Relaxed structures: TiVO3

Biaxial strain was applied to TiVO3 in the (11-20) plane. Positive strain is tensile. The atoms and the rest of the lattice relaxed, so that the only stress is the imposed one.

TiVO3 (R-3), spin-polarized, relaxed in PBE (Quantum ESPRESSO):
{"group": "R-3", "cell": {"a": 5.053, "c": 14.059}, "sites": [["O", "18f", 0.0082, 0.6925, 0.7517], ["Ti", "6c", 0, 0, 0.1494], ["V", "6c", 0, 0, 0.343]]}

TiVO3 (R-3), -1% biaxial strain in the (11-20) plane, spin-polarized, relaxed in PBE (Quantum ESPRESSO):
{"group": "P-1", "cell": {"a": 5.027, "b": 5.029, "c": 5.465, "alpha": 62.96, "beta": 62.87, "gamma": 61.01}, "sites": [["O", "2i", 0.0656, 0.2403, 0.7554], ["O", "2i", 0.2595, 0.0603, 0.2458], ["O", "2i", 0.4434, 0.561, 0.754], ["Ti", "2i", 0.3486, 0.8494, 0.948], ["V", "2i", 0.1552, 0.6581, 0.5303]]}

TiVO3 (R-3), +1% biaxial strain in the (11-20) plane, spin-polarized, relaxed in PBE (Quantum ESPRESSO):
{"group": "P-1", "cell": {"a": 5.002, "b": 5.077, "c": 5.548, "alpha": 63.12, "beta": 63.33, "gamma": 60.52}, "sites": [["O", "2i", 0.0625, 0.943, 0.7545], ["O", "2i", 0.2602, 0.4377, 0.2442], ["O", "2i", 0.4387, 0.2388, 0.7559], ["Ti", "2i", 0.3529, 0.8475, 0.9481], ["V", "2i", 0.1585, 0.6574, 0.5278]]}

TiVO3 (R-3), +2% biaxial strain in the (11-20) plane, spin-polarized, relaxed in PBE (Quantum ESPRESSO):
{"group": "P-1", "cell": {"a": 4.952, "b": 5.102, "c": 5.575, "alpha": 63.47, "beta": 63.9, "gamma": 61.02}, "sites": [["O", "2i", 0.0614, 0.945, 0.7539], ["O", "2i", 0.2605, 0.4393, 0.2432], ["O", "2i", 0.4369, 0.2373, 0.7567], ["Ti", "2i", 0.3553, 0.8446, 0.9475], ["V", "2i", 0.16, 0.6576, 0.5266]]}

TiVO3 (R-3), +2% biaxial strain in the (11-20) plane, other dimensions held, spin-polarized, relaxed in PBE (Quantum ESPRESSO):
{"group": "P-1", "cell": {"a": 5.053, "b": 5.129, "c": 5.608, "alpha": 63.08, "beta": 63.23, "gamma": 60.49}, "sites": [["O", "2i", 0.0629, 0.9452, 0.7548], ["O", "2i", 0.2626, 0.438, 0.2437], ["O", "2i", 0.4409, 0.2365, 0.7567], ["Ti", "2i", 0.3538, 0.8488, 0.9449], ["V", "2i", 0.1587, 0.6578, 0.5267]]}
